Relaxed structures: Rb2NaRhF6

Films of Rb2NaRhF6 with (110) faces were cut to different thicknesses. Each has the bulk's composition, and bare surfaces. The in-plane lattice was held at the bulk's, and all atoms relaxed.

Rb2NaRhF6 (Fm-3m), relaxed in r2SCAN+D3(BJ):
{"group": "Fm-3m", "cell": {"a": 8.423}, "sites": [["F", "24e", 0, 0, 0.2645], ["Na", "4a", 0, 0, 0], ["Rb", "8c", 0.25, 0.25, 0.25], ["Rh", "4b", 0, 0, 0.5]]}

The (110) surface of Rb2NaRhF6 (Fm-3m), 6.0 Å film, relaxed in HSE06:
20
Lattice="6.045 0 0 0 8.5489 0 0 0 18.8194" pbc="T T F"
F 1.613 0 6.708
F 4.432 0 6.708
Rb 0 1.913 7.876
Rb 0 6.636 7.876
Rh 3.022 0 8.037
F 3.022 2.002 8.028
Na 3.022 4.274 7.963
F 3.022 6.547 8.028
F 1.382 4.274 9.321
F 4.663 4.274 9.321
F 1.641 0 9.498
F 4.404 0 9.498
F 0 2.272 10.792
Rh 0 4.274 10.782
F 0 6.276 10.792
Na 0 0 10.856
Rb 3.022 2.362 10.944
Rb 3.022 6.187 10.944
F 1.409 4.274 12.111
F 4.636 4.274 12.111

The (110) surface of Rb2NaRhF6 (Fm-3m), 6.0 Å film, relaxed in PBEsol:
20
Lattice="5.9905 0 0 0 8.4719 0 0 0 18.8194" pbc="T T F"
F 1.588 0 6.719
F 4.403 0 6.719
Rb 0 1.873 7.945
Na 2.995 4.236 7.899
Rb 0 6.599 7.945
F 2.995 2 8.037
F 2.995 6.472 8.037
Rh 2.995 0 8.057
F 1.383 4.236 9.296
F 4.608 4.236 9.296
F 1.612 0 9.523
F 4.378 0 9.523
F 0 2.236 10.782
Rh 0 4.236 10.762
F 0 6.236 10.782
Na 0 0 10.921
Rb 2.995 2.363 10.874
Rb 2.995 6.109 10.874
F 1.407 4.236 12.101
F 4.583 4.236 12.101

The (110) surface of Rb2NaRhF6 (Fm-3m), 6.0 Å film, relaxed in r2SCAN:
20
Lattice="5.9884 0 0 0 8.4689 0 0 0 18.8194" pbc="T T F"
F 1.583 0 6.7
F 4.405 0 6.7
Rb 0 1.896 7.931
Na 2.994 4.234 7.908
Rb 0 6.573 7.931
Rh 2.994 0 8.039
F 2.994 2.009 8.024
F 2.994 6.46 8.024
F 1.388 4.234 9.307
F 4.601 4.234 9.307
F 1.606 0 9.512
F 4.382 0 9.512
F 0 2.226 10.795
Rh 0 4.234 10.78
F 0 6.243 10.795
Na 0 0 10.911
Rb 2.994 2.338 10.888
Rb 2.994 6.131 10.888
F 1.411 4.234 12.119
F 4.578 4.234 12.119

The (110) surface of Rb2NaRhF6 (Fm-3m), 6.0 Å film, relaxed in r2SCAN+D3(BJ):
20
Lattice="5.9563 0 0 0 8.4234 0 0 0 18.8194" pbc="T T F"
F 1.571 0 6.691
F 4.386 0 6.691
Rb 0 1.894 7.933
Na 2.978 4.212 7.902
Rb 0 6.529 7.933
Rh 2.978 0 8.032
F 2.978 2.005 8.017
F 2.978 6.418 8.017
F 1.384 4.212 9.312
F 4.572 4.212 9.312
F 1.594 0 9.507
F 4.362 0 9.507
F 0 2.206 10.802
Rh 0 4.212 10.787
F 0 6.217 10.802
Na 0 0 10.917
Rb 2.978 2.318 10.887
Rb 2.978 6.106 10.887
F 1.408 4.212 12.128
F 4.549 4.212 12.128

The (110) surface of Rb2NaRhF6 (Fm-3m), 9.0 Å film, relaxed in HSE06:
30
Lattice="6.045 0 0 0 8.5489 0 0 0 21.8209" pbc="T T F"
F 1.603 0 6.592
F 4.442 0 6.592
Rb 0 1.886 7.805
Rb 0 6.663 7.805
Rh 3.022 0 7.909
F 3.022 2.011 7.929
F 3.022 6.538 7.929
Na 3.022 4.274 8.107
F 1.59 0 9.323
F 4.455 0 9.323
F 1.357 4.274 9.472
F 4.688 4.274 9.472
Na 0 0 10.91
Rb 3.022 2.047 10.91
F 0 2.301 10.91
Rh 0 4.274 10.91
F 0 6.248 10.91
Rb 3.022 6.502 10.91
F 1.357 4.274 12.349
F 4.688 4.274 12.349
F 1.59 0 12.498
F 4.455 0 12.498
Na 3.022 4.274 13.714
Rh 3.022 0 13.912
F 3.022 2.011 13.892
F 3.022 6.538 13.892
Rb 0 1.886 14.016
Rb 0 6.663 14.016
F 1.603 0 15.229
F 4.442 0 15.229

The (110) surface of Rb2NaRhF6 (Fm-3m), 9.0 Å film, relaxed in PBEsol:
30
Lattice="5.9905 0 0 0 8.4719 0 0 0 21.8209" pbc="T T F"
F 1.571 0 6.614
F 4.42 0 6.614
Rh 2.995 0 7.935
Rb 0 1.858 7.87
Rb 0 6.614 7.87
F 2.995 2.008 7.951
F 2.995 6.464 7.951
Na 2.995 4.236 8.08
F 1.563 0 9.351
F 4.427 0 9.351
F 1.351 4.236 9.464
F 4.64 4.236 9.464
Na 0 0 10.91
Rb 2.995 2.038 10.91
F 0 2.26 10.91
Rh 0 4.236 10.91
F 0 6.212 10.91
Rb 2.995 6.434 10.91
F 1.351 4.236 12.357
F 4.64 4.236 12.357
F 1.563 0 12.47
F 4.427 0 12.47
Na 2.995 4.236 13.741
Rh 2.995 0 13.886
F 2.995 2.008 13.87
F 2.995 6.464 13.87
Rb 0 1.858 13.951
Rb 0 6.614 13.951
F 1.571 0 15.207
F 4.42 0 15.207

The (110) surface of Rb2NaRhF6 (Fm-3m), 9.0 Å film, relaxed in r2SCAN:
30
Lattice="5.9884 0 0 0 8.4689 0 0 0 21.8209" pbc="T T F"
F 1.568 0 6.608
F 4.421 0 6.608
Rh 2.994 0 7.931
Rb 0 1.883 7.873
Rb 0 6.586 7.873
F 2.994 2.017 7.951
F 2.994 6.452 7.951
Na 2.994 4.234 8.069
F 1.56 0 9.355
F 4.428 0 9.355
F 1.359 4.234 9.462
F 4.629 4.234 9.462
Na 0 0 10.91
Rb 2.994 2.046 10.91
F 0 2.252 10.91
Rh 0 4.234 10.91
F 0 6.217 10.91
Rb 2.994 6.423 10.91
F 1.359 4.234 12.359
F 4.629 4.234 12.359
F 1.56 0 12.466
F 4.428 0 12.466
Na 2.994 4.234 13.752
Rh 2.994 0 13.89
Rb 0 1.883 13.948
F 2.994 2.017 13.87
F 2.994 6.452 13.87
Rb 0 6.586 13.948
F 1.568 0 15.213
F 4.421 0 15.213

The (110) surface of Rb2NaRhF6 (Fm-3m), 9.0 Å film, relaxed in r2SCAN+D3(BJ):
30
Lattice="5.9563 0 0 0 8.4234 0 0 0 21.8209" pbc="T T F"
F 1.554 0 6.608
F 4.402 0 6.608
Rh 2.978 0 7.932
Rb 0 1.883 7.883
Rb 0 6.541 7.883
F 2.978 2.014 7.951
F 2.978 6.41 7.951
Na 2.978 4.212 8.06
F 1.549 0 9.359
F 4.407 0 9.359
F 1.357 4.212 9.462
F 4.599 4.212 9.462
Na 0 0 10.91
Rb 2.978 2.039 10.91
F 0 2.233 10.91
Rh 0 4.212 10.91
F 0 6.191 10.91
Rb 2.978 6.385 10.91
F 1.357 4.212 12.359
F 4.599 4.212 12.359
F 1.549 0 12.462
F 4.407 0 12.462
Na 2.978 4.212 13.761
Rh 2.978 0 13.889
Rb 0 1.883 13.938
F 2.978 2.014 13.87
F 2.978 6.41 13.87
Rb 0 6.541 13.938
F 1.554 0 15.213
F 4.402 0 15.213

The (110) surface of Rb2NaRhF6 (Fm-3m), 12.0 Å film, relaxed in HSE06:
40
Lattice="6.045 0 0 0 8.5489 0 0 0 24.8224" pbc="T T F"
F 1.607 0 6.615
F 4.438 0 6.615
Rb 0 1.883 7.819
Rb 0 6.666 7.819
Rh 3.022 0 7.937
F 3.022 2.008 7.948
F 3.022 6.541 7.948
Na 3.022 4.274 8.046
F 1.595 0 9.36
F 4.45 0 9.36
F 1.361 4.274 9.402
F 4.684 4.274 9.402
Rh 0 4.274 10.835
Rb 3.022 2.089 10.906
F 0 2.297 10.851
F 0 6.251 10.851
Rb 3.022 6.46 10.906
Na 0 0 10.956
F 1.397 4.274 12.237
F 4.648 4.274 12.237
F 1.625 0 12.586
F 4.42 0 12.586
Rb 0 2.186 13.916
Na 3.022 4.274 13.867
Rb 0 6.363 13.916
Rh 3.022 0 13.987
F 3.022 1.977 13.971
F 3.022 6.572 13.971
F 1.662 0 15.42
F 4.383 0 15.42
F 1.428 4.274 15.462
F 4.617 4.274 15.462
Na 0 0 16.777
F 0 2.266 16.874
Rh 0 4.274 16.885
F 0 6.283 16.874
Rb 3.022 2.391 17.003
Rb 3.022 6.158 17.003
F 1.415 4.274 18.207
F 4.63 4.274 18.207

The (110) surface of Rb2NaRhF6 (Fm-3m), 12.0 Å film, relaxed in PBEsol:
40
Lattice="5.9905 0 0 0 8.4719 0 0 0 24.8224" pbc="T T F"
F 1.577 0 6.655
F 4.414 0 6.655
Rb 0 1.853 7.906
Rb 0 6.619 7.906
Rh 2.995 0 7.982
F 2.995 2.005 7.988
Na 2.995 4.236 8.023
F 2.995 6.467 7.988
F 1.567 0 9.406
F 4.423 0 9.406
F 1.359 4.236 9.405
F 4.632 4.236 9.405
Rh 0 4.236 10.842
Rb 2.995 2.074 10.909
F 0 2.257 10.861
F 0 6.215 10.861
Rb 2.995 6.398 10.909
Na 0 0 10.989
F 1.393 4.236 12.249
F 4.597 4.236 12.249
F 1.602 0 12.574
F 4.388 0 12.574
Na 2.995 4.236 13.834
Rb 0 2.162 13.913
Rb 0 6.31 13.913
Rh 2.995 0 13.98
F 2.995 1.979 13.961
F 2.995 6.493 13.961
F 1.637 0 15.417
F 4.354 0 15.417
F 1.428 4.236 15.416
F 4.562 4.236 15.416
Na 0 0 16.799
F 0 2.231 16.835
Rh 0 4.236 16.84
F 0 6.241 16.835
Rb 2.995 2.383 16.916
Rb 2.995 6.089 16.916
F 1.419 4.236 18.167
F 4.572 4.236 18.167

The (110) surface of Rb2NaRhF6 (Fm-3m), 12.0 Å film, relaxed in r2SCAN:
40
Lattice="5.9884 0 0 0 8.4689 0 0 0 24.8224" pbc="T T F"
F 1.574 0 6.643
F 4.415 0 6.643
Rb 0 1.878 7.901
Rb 0 6.591 7.901
Rh 2.994 0 7.973
F 2.994 2.014 7.982
Na 2.994 4.234 8.019
F 2.994 6.455 7.982
F 1.564 0 9.406
F 4.425 0 9.406
F 1.366 4.234 9.409
F 4.622 4.234 9.409
Rh 0 4.234 10.85
Rb 2.994 2.079 10.913
F 0 2.249 10.867
F 0 6.22 10.867
Rb 2.994 6.39 10.913
Na 0 0 10.98
F 1.4 4.234 12.258
F 4.588 4.234 12.258
F 1.594 0 12.564
F 4.394 0 12.564
Na 2.994 4.234 13.842
Rb 0 2.156 13.909
Rb 0 6.313 13.909
Rh 2.994 0 13.973
F 2.994 1.985 13.955
F 2.994 6.484 13.955
F 1.628 0 15.413
F 4.361 0 15.413
F 1.431 4.234 15.416
F 4.558 4.234 15.416
Na 0 0 16.803
F 0 2.22 16.84
Rh 0 4.234 16.849
F 0 6.249 16.84
Rb 2.994 2.357 16.921
Rb 2.994 6.112 16.921
F 1.42 4.234 18.179
F 4.568 4.234 18.179

The (110) surface of Rb2NaRhF6 (Fm-3m), 12.0 Å film, relaxed in r2SCAN+D3(BJ):
40
Lattice="5.9563 0 0 0 8.4234 0 0 0 24.8224" pbc="T T F"
F 1.56 0 6.65
F 4.396 0 6.65
Rb 0 1.877 7.918
Rb 0 6.546 7.918
Rh 2.978 0 7.98
F 2.978 2.011 7.989
Na 2.978 4.212 8.019
F 2.978 6.413 7.989
F 1.553 0 9.415
F 4.404 0 9.415
F 1.364 4.212 9.419
F 4.592 4.212 9.419
Rb 2.978 2.07 10.921
F 0 2.23 10.877
Rh 0 4.212 10.858
F 0 6.194 10.877
Rb 2.978 6.354 10.921
Na 0 0 10.983
F 1.397 4.212 12.265
F 4.559 4.212 12.265
F 1.581 0 12.557
F 4.375 0 12.557
Na 2.978 4.212 13.839
F 2.978 1.982 13.946
Rb 0 2.142 13.901
Rb 0 6.281 13.901
F 2.978 6.442 13.946
Rh 2.978 0 13.964
F 1.614 0 15.404
F 4.342 0 15.404
F 1.425 4.212 15.407
F 4.531 4.212 15.407
Na 0 0 16.803
F 0 2.201 16.833
Rh 0 4.212 16.842
F 0 6.223 16.833
Rb 2.978 2.335 16.905
Rb 2.978 6.089 16.905
F 1.418 4.212 18.173
F 4.538 4.212 18.173
